Pt5Mg (P4/mmm)

Pt5Mg was modelled from Pt5Ag (P4/mmm) by replacing Ag by Mg.

Method
Structure relaxed by r2SCAN in our DFT code. Relaxed separately: the hybrid HSE06 (our DFT code), PBEsol (our DFT code) and the machine-learned potential MACE-MPA-0.

Computing times, on virtual CPUs of a shared AMD EPYC server
Method | k-points | One run
r2SCAN (our DFT code) | 14×14×3 | 59 s on 1 CPU
PBEsol (our DFT code) | 14×14×3 | 43 s on 1 CPU
TPSS (VASP) | 14×14×3 | not given
OFR2 (VASP) | 14×14×3 | not given
HSE06 (our DFT code) | 11×11×3 | 40 s on 4 CPUs
HSE12 (our DFT code) | 11×11×3 | 67 s on 4 CPUs
MACE-MPA-0 | n/a | under 1 s on 1 CPU
One run is the wall time to compute the 6-atom cell from scratch, at fixed geometry with those k-points, plus any analysis of its bands, orbitals and charges, which differs between methods.

HSE06 tends to make a metal's bands too wide and its moments too large, so a GGA is often nearer to measurement. The density of states is a broadened average over interpolated bands, and can be 20% or more from the value at the Fermi level itself.

Structure
The crystal is tetragonal (P4/mmm). Its primitive cell in fractional coordinates:
a, b, c = 2.784, 2.784, 11.858 Å; α, β, γ = 90°, 90°, 90°
Mg 0.5 0.5 0.5
Pt 0 0 0
Pt 0 0 0.3375
Pt 0 0 0.6625
Pt 0.5 0.5 0.1661
Pt 0.5 0.5 0.8339

Properties
Property | r2SCAN | HSE06 | PBEsol | MACE-MPA-0
Formation energy (eV/atom) | −0.301 | −0.334 | −0.265 | −0.298
Volume per atom (Å³) | 15.32 | 15.19 | 15.10 | 15.61
Bulk modulus (GPa) | n/a | n/a | 226 | 208
Density of states at E_F (states/eV per atom) | 1.15 | 0.82 | 1.23 | n/a
Shear modulus (GPa) | n/a | n/a | 74 | 66
Debye temperature from elasticity (K) | n/a | n/a | 272 | 260
Highest phonon at Γ (cm⁻¹) | 301 | 304 | 301 | 288

It has no band gap in r2SCAN, and the states at the Fermi level are mainly Pt d. It has none in HSE06 or HSE12 either. The force field EAM disagrees on the shear modulus, giving 42 GPa.

Stability
At 0 K, r2SCAN finds no imaginary vibration at the zone centre, though HSE06 finds it unstable against strain.